Relaxed structures from a DFT study of H on Se's site in GeAsSe (Pnna)

They can include metastable forms and reference structures, such as a clean host or a free molecule. Learned potentials proposed many of the starting structures, and made any amorphous part.

A periodic cell (As16Ge16HSe15, charge -1), relaxed in r2SCAN+rVV10:
48
Lattice="10.1717 0 0 0 10.1885 0 0 0 11.9088" pbc="T T T"
Se 2.13 1.461 1.249
Se 5.523 8.546 1.215
Se 7.366 1.564 1.296
Se 0.356 8.403 1.409
As 4.695 4.109 1.526
As 2.933 5.793 1.581
As 8.052 5.854 1.58
As 9.961 4.259 1.772
Ge 6.368 10.163 2.731
Ge 4.077 7.549 2.83
Ge 1.25 10.091 2.787
Ge 3.54 2.45 2.913
Ge 8.759 2.537 2.995
Ge 8.985 7.57 3.043
Ge 6.342 4.99 3.129
Ge 1.326 5.362 3.558
H 9.864 6.865 4.121
As 4.669 0.787 4.325
As 2.965 9.183 4.3
As 9.777 0.802 4.412
As 7.952 9.303 4.385
Se 2.213 3.364 4.609
Se 7.245 3.412 4.635
Se 5.434 6.627 4.581
Se 9.823 3.512 7.224
Se 2.837 6.65 7.224
Se 7.985 6.659 7.218
Se 4.696 3.464 7.264
As 2.172 0.878 7.504
As 7.215 0.891 7.488
As 0.417 9.315 7.466
As 5.469 9.314 7.482
Ge 3.783 5.085 8.723
Ge 8.887 5.079 8.724
Ge 6.119 2.547 8.948
Ge 1.051 2.558 8.916
Ge 1.478 7.636 8.917
Ge 6.59 7.645 8.893
Ge 8.901 0.007 9.063
Ge 3.816 10.181 9.131
As 7.202 4.254 10.349
As 0.359 5.969 10.338
As 5.458 5.987 10.311
As 2.111 4.247 10.36
Se 4.714 1.591 10.625
Se 9.773 1.619 10.56
Se 2.906 8.559 10.591
Se 8.025 8.585 10.551

A periodic cell (As32Ge32HSe31, charge -1), relaxed in r2SCAN+rVV10:
96
Lattice="10.1717 10.1885 0 10.1717 -10.1885 0 10.1717 0 -11.9088" pbc="T T T"
Se 25.876 -1.58 -10.651
Se 15.627 -1.627 -10.608
Se 12.383 1.532 -10.644
Se 22.492 1.521 -10.604
Se 17.474 1.553 -10.622
Se 27.691 1.632 -10.573
Se 20.716 8.555 -10.598
Se 20.689 -1.747 -10.451
As 14.863 -6.022 -10.355
As 13.13 -4.262 -10.359
As 14.89 4.174 -10.379
As 19.959 4.196 -10.366
As 18.212 5.939 -10.366
As 18.201 -4.257 -10.325
As 23.281 -4.329 -10.333
As 20.12 -5.856 -10.15
Ge 21.608 -0.066 -9.085
Ge 11.46 -0.014 -9.132
Ge 16.506 0 -9.131
Ge 26.742 0.013 -9.137
Ge 24.431 -2.599 -9.046
Ge 13.744 2.537 -8.954
Ge 23.909 2.496 -8.952
Ge 18.937 -7.58 -8.905
Ge 14.217 -2.574 -8.938
Ge 18.865 2.519 -8.945
Ge 19.289 7.625 -8.934
Ge 19.135 -2.57 -8.83
Ge 16.532 5.06 -8.773
Ge 21.617 5.08 -8.76
Ge 16.53 -5.141 -8.746
Ge 21.691 -4.761 -8.368
H 19.967 -3.295 -7.73
As 23.332 -0.954 -7.564
As 8.05 -0.859 -7.518
As 13.124 -0.89 -7.528
As 18.134 -0.813 -7.491
As 25.033 0.834 -7.529
As 9.817 0.872 -7.514
As 14.853 0.86 -7.547
As 19.949 0.858 -7.5
Se 15.593 -3.554 -7.258
Se 10.533 -3.522 -7.267
Se 12.372 3.43 -7.28
Se 17.461 3.485 -7.282
Se 22.519 3.478 -7.28
Se 15.662 6.698 -7.313
Se 17.42 -6.733 -7.245
Se 18.171 -3.535 -4.68
Se 9.804 3.485 -4.669
Se 13.029 6.644 -4.688
Se 14.872 -6.696 -4.64
Se 7.983 -3.519 -4.634
Se 13.053 -3.523 -4.635
Se 14.872 3.464 -4.649
Se 19.972 3.5 -4.644
As 5.472 -0.888 -4.409
As 10.561 -0.897 -4.397
As 15.642 -0.874 -4.412
As 20.737 -0.874 -4.428
As 12.315 0.843 -4.409
As 7.218 0.858 -4.413
As 17.383 0.879 -4.411
As 22.483 0.868 -4.418
Ge 8.895 5.074 -3.173
Ge 13.968 5.082 -3.183
Ge 8.895 -5.104 -3.14
Ge 13.971 -5.102 -3.142
Ge 11.227 -7.638 -2.982
Ge 11.654 -2.562 -2.959
Ge 16.764 -2.553 -3.017
Ge 6.573 -2.55 -2.977
Ge 6.127 2.541 -2.985
Ge 11.224 2.54 -3
Ge 16.295 2.55 -2.967
Ge 11.658 7.633 -3.01
Ge 3.809 0.002 -2.809
Ge 8.893 -0.005 -2.805
Ge 13.98 -0.014 -2.783
Ge 19.072 0.011 -2.823
As 15.659 -4.204 -1.569
As 7.22 4.223 -1.562
As 12.304 4.219 -1.564
As 10.559 5.966 -1.574
As 15.631 5.966 -1.569
As 12.306 -5.969 -1.524
As 10.554 -4.226 -1.523
As 17.387 4.226 -1.53
Se 18.188 -1.609 -1.353
Se 9.806 -8.592 -1.323
Se 2.893 -1.6 -1.339
Se 7.975 -1.584 -1.309
Se 13.078 -1.618 -1.297
Se 4.718 1.591 -1.312
Se 9.801 1.6 -1.329
Se 14.886 1.589 -1.298

A periodic cell (As16Ge16HSe15, charge -1), relaxed in r2SCAN+rVV10:
48
Lattice="10.1717 0 0 0 10.1885 0 0 0 11.9088" pbc="T T T"
Se 2.113 1.485 1.325
Se 7.32 1.562 1.3
Se 5.469 8.573 1.292
As 2.984 5.889 1.524
As 4.716 4.156 1.555
As 9.793 4.223 1.608
Se 0.355 8.362 1.627
As 8.089 6.067 1.772
Ge 6.374 10.174 2.781
Ge 3.552 2.493 2.948
Ge 4.044 7.607 2.939
Ge 1.227 10.123 2.889
Ge 8.703 2.529 2.993
Ge 1.319 5.093 3.157
Ge 6.359 5.064 3.163
Ge 9.254 7.437 3.555
H 0.541 6.257 4.002
As 4.681 0.856 4.37
As 2.962 9.269 4.403
As 7.924 9.344 4.441
As 9.723 0.857 4.469
Se 2.205 3.49 4.628
Se 7.245 3.453 4.646
Se 5.389 6.629 4.652
Se 2.832 6.706 7.243
Se 7.99 6.707 7.247
Se 4.722 3.533 7.303
Se 9.802 3.553 7.274
As 2.164 0.934 7.526
As 7.223 0.963 7.539
As 0.408 9.37 7.486
As 5.489 9.376 7.511
Ge 3.785 5.148 8.75
Ge 8.878 5.134 8.768
Ge 1.472 7.692 8.935
Ge 6.604 7.702 8.926
Ge 1.049 2.605 8.951
Ge 6.116 2.602 9.009
Ge 3.816 0.041 9.143
Ge 8.907 0.054 9.106
As 5.454 6.055 10.343
As 2.112 4.302 10.379
As 7.196 4.321 10.407
As 0.364 6.029 10.365
Se 9.791 1.656 10.605
Se 2.875 8.636 10.613
Se 8.041 8.625 10.594
Se 4.671 1.652 10.654

A periodic cell (As16Ge16HSe15, charge -1), relaxed in r2SCAN+rVV10:
48
Lattice="10.1717 0 0 0 10.1885 0 0 0 11.9088" pbc="T T T"
Se 7.291 1.5 1.326
Se 5.377 8.594 1.281
Se 2.178 1.571 1.362
As 9.752 4.126 1.555
As 4.708 4.226 1.58
As 2.925 5.896 1.561
Se 0.511 8.448 1.556
As 8.202 5.985 1.814
Ge 6.386 10.09 2.805
Ge 1.292 0.023 2.91
Ge 3.99 7.617 2.947
Ge 8.663 2.487 3
Ge 3.583 2.579 3.02
Ge 6.374 5.088 3.187
Ge 1.1 5.243 3.197
Ge 9.567 7.432 3.423
As 4.73 0.865 4.402
As 8.005 9.183 4.401
As 9.695 0.81 4.464
As 2.982 9.307 4.451
Se 2.155 3.587 4.62
Se 5.436 6.705 4.634
Se 7.22 3.442 4.658
H 0.243 7.701 4.75
Se 2.847 6.701 7.244
Se 4.706 3.521 7.266
Se 9.805 3.556 7.261
Se 8.011 6.708 7.256
As 2.155 0.931 7.504
As 7.223 0.933 7.489
As 0.41 9.358 7.506
As 5.483 9.352 7.502
Ge 3.789 5.126 8.736
Ge 8.885 5.12 8.771
Ge 1.037 2.589 8.939
Ge 1.479 7.669 8.942
Ge 6.589 7.678 8.918
Ge 6.121 2.584 8.951
Ge 3.802 0.028 9.121
Ge 8.881 0.035 9.096
As 5.461 6.02 10.333
As 2.122 4.277 10.372
As 7.198 4.282 10.385
As 0.374 6.002 10.372
Se 4.691 1.635 10.611
Se 9.763 1.643 10.588
Se 2.886 8.624 10.611
Se 7.984 8.634 10.599

A periodic cell (As16Ge16HSe15, atomic moments summing to 0.6 μB), relaxed in r2SCAN+rVV10:
48
Lattice="10.1717 0 0 0 10.1885 0 0 0 11.9088" pbc="T T T"
Se 7.236 1.609 1.347
Se 2.215 1.546 1.367
As 8.001 5.768 1.374
Se 0.721 8.297 1.444
Se 5.422 8.665 1.354
As 4.677 4.165 1.621
As 9.882 4.196 1.582
As 2.971 5.938 1.626
Ge 8.561 8.114 1.98
Ge 1.317 10.118 2.839
Ge 6.317 0.067 2.894
Ge 8.721 2.534 2.97
Ge 4.076 7.625 3.029
Ge 3.534 2.563 3.071
Ge 6.399 5.078 3.139
Ge 1.248 5.179 3.21
H 0.631 6.292 4.096
As 8.084 9.135 4.225
As 9.737 0.767 4.354
As 4.631 0.89 4.507
As 2.952 9.267 4.478
Se 7.347 3.524 4.651
Se 2.103 3.55 4.695
Se 5.528 6.676 4.652
Se 4.695 3.497 7.216
Se 2.868 6.68 7.226
Se 8.03 6.681 7.245
Se 9.833 3.507 7.264
As 2.161 0.904 7.515
As 7.265 0.872 7.454
As 0.427 9.322 7.502
As 5.514 9.299 7.472
Ge 3.804 5.096 8.712
Ge 8.911 5.091 8.747
Ge 6.14 2.551 8.863
Ge 1.51 7.649 8.931
Ge 6.599 7.627 8.903
Ge 1.063 2.564 8.957
Ge 8.91 0.017 9.09
Ge 3.846 10.182 9.08
As 7.213 4.211 10.321
As 0.402 5.973 10.345
As 5.483 5.955 10.315
As 2.156 4.253 10.371
Se 4.755 1.593 10.555
Se 9.788 1.612 10.598
Se 2.957 8.589 10.571
Se 7.987 8.618 10.579

A periodic cell (As16Ge16HSe15, charge +1), relaxed in HSE06:
48
Lattice="10.1717 0 0 0 10.1885 0 0 0 11.9088" pbc="T T T"
Se 2.053 1.589 1.336
Se 0.145 8.54 1.286
Se 7.313 1.692 1.458
As 7.968 5.75 1.522
As 3.097 5.94 1.507
Se 5.917 8.62 1.477
As 4.689 4.09 1.608
As 9.892 4.246 1.635
Ge 8.39 7.934 2.509
Ge 1.182 10.107 2.743
Ge 4.259 7.566 2.931
Ge 6.371 0.227 3.033
Ge 3.418 2.549 3.022
Ge 8.806 2.589 3.086
Ge 1.356 5.284 3.132
Ge 6.345 4.941 3.216
H 0.824 6.468 3.944
As 2.929 9.17 4.225
As 9.851 0.837 4.458
As 4.478 0.861 4.476
As 8.049 9.359 4.521
Se 7.339 3.457 4.736
Se 2.112 3.661 4.652
Se 5.51 6.6 4.671
Se 8.014 6.655 7.229
Se 4.668 3.467 7.29
Se 9.821 3.486 7.297
Se 2.859 6.683 7.273
As 7.227 0.893 7.507
As 0.446 9.339 7.533
As 5.478 9.337 7.508
As 2.17 0.91 7.566
Ge 3.779 5.093 8.741
Ge 8.895 5.091 8.742
Ge 6.114 2.552 8.939
Ge 6.592 7.63 8.855
Ge 1.035 2.557 8.986
Ge 1.501 7.652 8.956
Ge 3.828 -0.001 9.142
Ge 8.903 0.011 9.081
As 7.195 4.258 10.327
As 0.364 5.987 10.341
As 5.473 5.993 10.285
As 2.108 4.274 10.369
Se 8.018 8.555 10.505
Se 4.741 1.586 10.617
Se 9.755 1.596 10.598
Se 2.948 8.568 10.603

A periodic cell (As16Ge16HSe15, net moment 1 μB), relaxed in HSE06:
48
Lattice="10.1717 0 0 0 10.1885 0 0 0 11.9088" pbc="T T T"
Se 2.197 1.573 1.339
Se 5.536 8.558 1.314
Se 7.284 1.585 1.376
Se 0.441 8.515 1.379
As 4.727 4.172 1.635
As 2.993 5.88 1.597
As 8.067 5.919 1.613
As 9.833 4.216 1.692
Ge 6.399 10.144 2.825
Ge 1.296 10.174 2.811
Ge 4.094 7.612 2.936
Ge 3.58 2.514 3.023
Ge 8.694 2.525 3.038
Ge 9.17 7.59 3.013
Ge 6.386 5.071 3.205
Ge 1.3 5.171 3.268
H 0.011 6.716 3.9
As 4.693 0.811 4.413
As 9.795 0.831 4.421
As 2.968 9.261 4.361
As 8.064 9.261 4.415
Se 5.471 6.694 4.642
Se 2.144 3.45 4.658
Se 7.273 3.475 4.684
Se 2.865 6.721 7.243
Se 4.699 3.513 7.293
Se 9.812 3.529 7.3
Se 8.03 6.72 7.265
As 7.256 0.955 7.543
As 0.429 9.388 7.531
As 5.522 9.389 7.515
As 2.172 0.94 7.553
Ge 3.797 5.148 8.723
Ge 8.899 5.13 8.76
Ge 1.507 7.693 8.929
Ge 6.62 7.7 8.903
Ge 1.054 2.601 8.97
Ge 6.121 2.602 8.962
Ge 3.843 0.043 9.124
Ge 8.919 0.06 9.123
As 7.197 4.309 10.348
As 0.39 6.026 10.336
As 5.473 6.044 10.293
As 2.135 4.313 10.353
Se 4.722 1.638 10.615
Se 9.8 1.655 10.613
Se 2.959 8.602 10.571
Se 8.03 8.625 10.571

A periodic cell (As16Ge16HSe15, charge -1), relaxed in HSE06:
48
Lattice="10.1717 0 0 0 10.1885 0 0 0 11.9088" pbc="T T T"
Se 5.574 8.6 1.245
Se 2.128 1.48 1.305
Se 7.41 1.608 1.323
As 4.727 4.125 1.552
As 2.993 5.822 1.586
As 8.082 5.891 1.623
Se 0.417 8.354 1.557
As 9.983 4.313 1.786
Ge 6.402 0.03 2.747
Ge 4.135 7.576 2.834
Ge 3.538 2.494 2.937
Ge 1.297 10.105 2.854
Ge 8.806 2.573 3.009
Ge 6.378 4.993 3.145
Ge 8.983 7.577 3.132
Ge 1.363 5.434 3.524
H 9.772 6.836 4.241
As 4.695 0.83 4.318
As 3.041 9.208 4.319
As 9.797 0.828 4.427
As 7.965 9.362 4.407
Se 2.215 3.437 4.609
Se 7.272 3.409 4.635
Se 5.485 6.649 4.567
Se 4.702 3.509 7.307
Se 9.831 3.558 7.251
Se 2.891 6.715 7.257
Se 8.014 6.713 7.256
As 2.198 0.939 7.528
As 7.232 0.95 7.53
As 0.453 9.386 7.505
As 5.506 9.377 7.527
Ge 3.809 5.144 8.748
Ge 8.908 5.126 8.744
Ge 1.067 2.617 8.923
Ge 1.513 7.688 8.926
Ge 6.626 7.696 8.912
Ge 6.123 2.598 8.978
Ge 3.833 0.042 9.142
Ge 8.927 0.062 9.081
As 0.387 6.025 10.335
As 5.49 6.041 10.318
As 2.128 4.306 10.358
As 7.218 4.306 10.356
Se 4.718 1.637 10.635
Se 9.797 1.677 10.558
Se 2.943 8.6 10.587
Se 8.069 8.627 10.55

A periodic cell (As16Ge16HSe15, charge +1), relaxed in DD-RSH-CAM:
48
Lattice="10.1717 0 0 0 10.1885 0 0 0 11.9088" pbc="T T T"
Se 2.051 1.588 1.335
Se 0.15 8.536 1.284
Se 7.31 1.693 1.458
As 7.97 5.748 1.514
As 3.097 5.942 1.498
Se 5.917 8.62 1.476
As 4.689 4.089 1.602
As 9.894 4.243 1.628
Ge 8.391 7.934 2.506
Ge 1.182 10.105 2.743
Ge 4.261 7.564 2.931
Ge 6.371 0.227 3.035
Ge 3.415 2.549 3.023
Ge 8.806 2.589 3.086
Ge 1.356 5.287 3.131
Ge 6.346 4.94 3.215
H 0.82 6.475 3.943
As 2.929 9.168 4.232
As 9.853 0.837 4.465
As 4.477 0.862 4.486
As 8.051 9.356 4.527
Se 7.34 3.457 4.738
Se 2.111 3.663 4.654
Se 5.512 6.598 4.673
Se 8.014 6.654 7.226
Se 4.667 3.468 7.288
Se 9.82 3.487 7.295
Se 2.86 6.682 7.27
As 7.228 0.894 7.501
As 0.446 9.338 7.526
As 5.477 9.336 7.5
As 2.17 0.912 7.56
Ge 3.779 5.094 8.742
Ge 8.894 5.091 8.743
Ge 6.112 2.553 8.94
Ge 6.593 7.63 8.855
Ge 1.033 2.557 8.987
Ge 1.503 7.652 8.956
Ge 3.828 -0.001 9.141
Ge 8.903 0.011 9.08
As 7.195 4.257 10.335
As 0.362 5.988 10.348
As 5.473 5.995 10.292
As 2.108 4.273 10.377
Se 8.02 8.555 10.506
Se 4.74 1.587 10.619
Se 9.754 1.595 10.601
Se 2.95 8.568 10.604

A periodic cell (As16Ge16HSe15, net moment 1 μB), relaxed in DD-RSH-CAM:
48
Lattice="10.1717 0 0 0 10.1885 0 0 0 11.9088" pbc="T T T"
Se 2.195 1.574 1.337
Se 5.539 8.557 1.312
Se 7.283 1.586 1.375
Se 0.447 8.511 1.378
As 4.728 4.17 1.631
As 2.993 5.881 1.589
As 8.065 5.918 1.605
As 9.833 4.215 1.683
Ge 6.4 10.145 2.825
Ge 1.298 10.174 2.81
Ge 4.097 7.611 2.935
Ge 3.575 2.516 3.024
Ge 8.693 2.527 3.038
Ge 9.17 7.59 3.011
Ge 6.385 5.071 3.207
Ge 1.3 5.171 3.264
H 0.012 6.713 3.901
As 4.694 0.814 4.419
As 9.796 0.832 4.427
As 2.969 9.26 4.367
As 8.063 9.259 4.423
Se 5.471 6.694 4.646
Se 2.14 3.452 4.661
Se 7.272 3.475 4.687
Se 2.868 6.722 7.241
Se 4.698 3.513 7.291
Se 9.81 3.53 7.297
Se 8.027 6.718 7.262
As 2.173 0.942 7.546
As 7.257 0.956 7.536
As 0.428 9.387 7.523
As 5.522 9.388 7.507
Ge 3.796 5.148 8.723
Ge 8.898 5.13 8.761
Ge 1.51 7.693 8.929
Ge 6.621 7.699 8.904
Ge 1.052 2.602 8.97
Ge 6.119 2.603 8.962
Ge 3.843 0.043 9.124
Ge 8.92 0.06 9.124
As 0.389 6.028 10.342
As 5.472 6.045 10.301
As 2.135 4.312 10.361
As 7.197 4.307 10.357
Se 4.722 1.638 10.617
Se 9.798 1.656 10.615
Se 2.961 8.601 10.572
Se 8.033 8.624 10.572

A periodic cell (As16Ge16HSe15, charge -1), relaxed in DD-RSH-CAM:
48
Lattice="10.1717 0 0 0 10.1885 0 0 0 11.9088" pbc="T T T"
Se 5.575 8.602 1.243
Se 2.123 1.48 1.304
Se 7.41 1.607 1.322
As 4.728 4.122 1.546
As 2.994 5.823 1.577
As 8.081 5.891 1.615
Se 0.419 8.353 1.556
As 9.985 4.312 1.781
Ge 6.402 0.03 2.748
Ge 4.138 7.576 2.833
Ge 3.533 2.494 2.938
Ge 1.297 10.104 2.855
Ge 8.804 2.573 3.009
Ge 6.377 4.992 3.144
Ge 8.984 7.575 3.132
Ge 1.365 5.438 3.521
H 9.775 6.828 4.239
As 4.696 0.832 4.326
As 3.042 9.206 4.326
As 9.798 0.828 4.435
As 7.965 9.361 4.415
Se 2.212 3.44 4.611
Se 7.272 3.41 4.638
Se 5.486 6.648 4.569
Se 9.83 3.559 7.25
Se 4.702 3.51 7.305
Se 2.891 6.714 7.255
Se 8.014 6.712 7.253
As 2.198 0.94 7.521
As 7.232 0.951 7.524
As 0.452 9.384 7.498
As 5.505 9.375 7.519
Ge 3.808 5.144 8.749
Ge 8.907 5.126 8.745
Ge 1.065 2.618 8.923
Ge 1.515 7.688 8.926
Ge 6.628 7.697 8.912
Ge 6.121 2.599 8.979
Ge 3.834 0.042 9.141
Ge 8.928 0.063 9.08
As 0.386 6.026 10.341
As 5.49 6.043 10.324
As 2.128 4.306 10.366
As 7.219 4.306 10.365
Se 4.716 1.637 10.637
Se 9.796 1.677 10.559
Se 2.945 8.6 10.588
Se 8.071 8.627 10.551
